Au2Ga2Sn (P63/mmc)

The starting structure is a calculated one, made by putting other elements into a structure from the Materials Project or the Crystallography Open Database and relaxing it with the learned potential PET-OMat.

Method
Structure relaxed by r2SCAN in our DFT code. Relaxed separately: PBEsol (our DFT code) and the machine-learned potential PET-MAD-S 1.6.

Computing times, on virtual CPUs of a shared AMD EPYC server
Method | k-points | One run
r2SCAN (our DFT code) | 8×8×3 | 50 s on 1 CPU
r2SCAN (VASP) | 8×8×3 | not given
PBEsol (our DFT code) | 8×8×3 | 24 s on 1 CPU
r2SCAN+SOC (our DFT code) | 8×8×3 | 76 s on 2 CPUs
OFR2 (VASP) | 8×8×3 | not given
HSE06 (our DFT code) | 8×8×3 | 47 s on 8 CPUs
HISS (our DFT code) | 8×8×3 | 46 s on 8 CPUs
PET-MAD-S 1.6 | n/a | under 1 s on 1 CPU
One run is the wall time to compute the 10-atom cell from scratch, at fixed geometry with those k-points, plus any analysis of its bands, orbitals and charges, which differs between methods.

The density of states is a broadened average over interpolated bands, and can be 20% or more from the value at the Fermi level itself.

Structure
The crystal is hexagonal (P63/mmc). Its primitive cell in fractional coordinates:
a, b, c = 4.28, 4.28, 12.85 Å; α, β, γ = 90°, 90°, 120°
Ga 0.3333 0.6667 0.5651
Ga 0.6667 0.3333 0.4349
Ga 0.6667 0.3333 0.0651
Ga 0.3333 0.6667 0.9349
Sn 0 0 0.25
Sn 0 0 0.75
Au 0.3333 0.6667 0.1369
Au 0.6667 0.3333 0.8631
Au 0.6667 0.3333 0.6369
Au 0.3333 0.6667 0.3631

Stability
At 0 K, PBEsol finds no imaginary vibration at the zone centre.

Properties
Property | r2SCAN | PBEsol | PET-MAD-S 1.6
Formation energy (eV/atom) | −0.199 | −0.244 | −0.200
Volume per atom (Å³) | 20.39 | 20.14 | 20.49
Bulk modulus (GPa) | n/a | 89 | 82
Density of states at E_F (states/eV per atom) | 0.33 | 0.35 | n/a
Highest phonon at Γ (cm⁻¹) | n/a | 172 | 168

It has no band gap in r2SCAN. It has none in HSE06 or HISS either.